Relaxed structures: InAl4AsPSb3

In InAl4AsPSb3, every Al atom was replaced by B or Ga. Each began in the structure of InAl4AsPSb3, and the atoms and the lattice relaxed within its symmetry.

InAl4AsPSb3 (Cm), relaxed in r2SCAN (VASP):
{"group": "Cm", "cell": {"a": 14.005, "b": 4.245, "c": 10.416, "beta": 119.37}, "sites": [["Al", "2a", 0.2045, 0, 0.828], ["Al", "2a", 0.2967, 0.5, 0.1774], ["Al", "2a", 0.4174, 0, 0.618], ["Al", "2a", 0.4773, 0.5, 0.9739], ["As", "2a", 0.0062, 0, 0.7545], ["In", "2a", 0.1054, 0.5, 0.4004], ["P", "2a", 0.2956, 0.5, 0.9475], ["Sb", "2a", 0.0896, 0.5, 0.1226], ["Sb", "2a", 0.2177, 0, 0.5826], ["Sb", "2a", 0.3896, 0, 0.3449]]}

InB4AsPSb3 (P1), relaxed in r2SCAN (VASP):
10
Lattice="-0.0022 -3.6146 0.0055 -6.0537 1.8037 -0.0437 -1.7021 1.8189 -8.296" pbc="T T T"
B -7.587 0.005 -7.971
P -5.529 0.007 -7.98
B -4.94 1.815 -7.065
As -2.917 1.817 -6.268
B -2.438 0.011 -5.185
Sb -6.239 1.818 -5.212
In -5.589 0.014 -3.274
Sb -2.943 -0.006 -2.809
B -2.802 -1.813 -1.391
Sb -0.597 -1.812 -0.748

InB4AsPSb3 (P1), relaxed in PBEsol (VASP):
10
Lattice="-0.002 -3.5892 0.0048 -6.0119 1.7913 -0.0408 -1.6873 1.8047 -8.2439" pbc="T T T"
B -7.522 0.004 -7.895
P -5.484 0.006 -7.932
B -4.894 1.801 -7.04
As -2.903 1.803 -6.219
Sb -6.201 1.804 -5.199
B -2.437 0.009 -5.14
In -5.554 0.012 -3.248
Sb -2.901 -0.005 -2.802
B -2.784 -1.799 -1.393
Sb -0.595 -1.799 -0.724

InGa4AsPSb3 (started in P1), relaxed in PBEsol (VASP) (doubtful: it relaxed to a cell whose proportions differ from the given one's by over 8%):
{"group": "Cm", "cell": {"a": 13.915, "b": 4.22, "c": 10.355, "beta": 119.27}, "sites": [["As", "2a", 0.0055, 0, 0.7546], ["Ga", "2a", 0.2047, 0, 0.8287], ["Ga", "2a", 0.2968, 0.5, 0.1777], ["Ga", "2a", 0.4167, 0, 0.6165], ["Ga", "2a", 0.4775, 0.5, 0.9749], ["In", "2a", 0.1055, 0.5, 0.4], ["P", "2a", 0.2964, 0.5, 0.9486], ["Sb", "2a", 0.0899, 0.5, 0.1219], ["Sb", "2a", 0.2176, 0, 0.5831], ["Sb", "2a", 0.3893, 0, 0.344]]}

InGa4AsPSb3 (P1), held on the lattice of InAl4AsPSb3, relaxed in r2SCAN (VASP):
10
Lattice="-0.0019 -4.2474 0.0007 -6.9973 2.1206 0.0036 -1.9026 2.1245 -9.0808" pbc="T T T"
Ga -8.722 -0.002 -8.853
P -6.314 -0.001 -8.616
Ga -5.643 2.123 -7.512
As -3.231 2.125 -6.851
Ga -2.686 0.001 -5.598
Sb -7.073 2.121 -5.285
In -6.436 -0.002 -3.631
Sb -3.698 -0.003 -3.122
Ga -3.246 -2.127 -1.615
Sb -0.636 -2.123 -1.108

InGa4AsPSb3 (P1), held on the lattice of InAl4AsPSb3, relaxed in PBEsol (VASP):
10
Lattice="0.0027 -4.2445 -0.0007 -6.983 2.1267 0.01 -1.8929 2.1219 -9.0402" pbc="T T T"
Ga -8.688 0.004 -8.807
P -6.292 0.002 -8.569
Ga -5.623 2.124 -7.484
As -3.218 2.123 -6.82
Ga -2.68 0.001 -5.572
Sb -7.054 2.125 -5.261
In -6.419 0.002 -3.611
Sb -3.687 0.004 -3.104
Ga -3.238 -2.119 -1.602
Sb -0.633 -2.122 -1.102
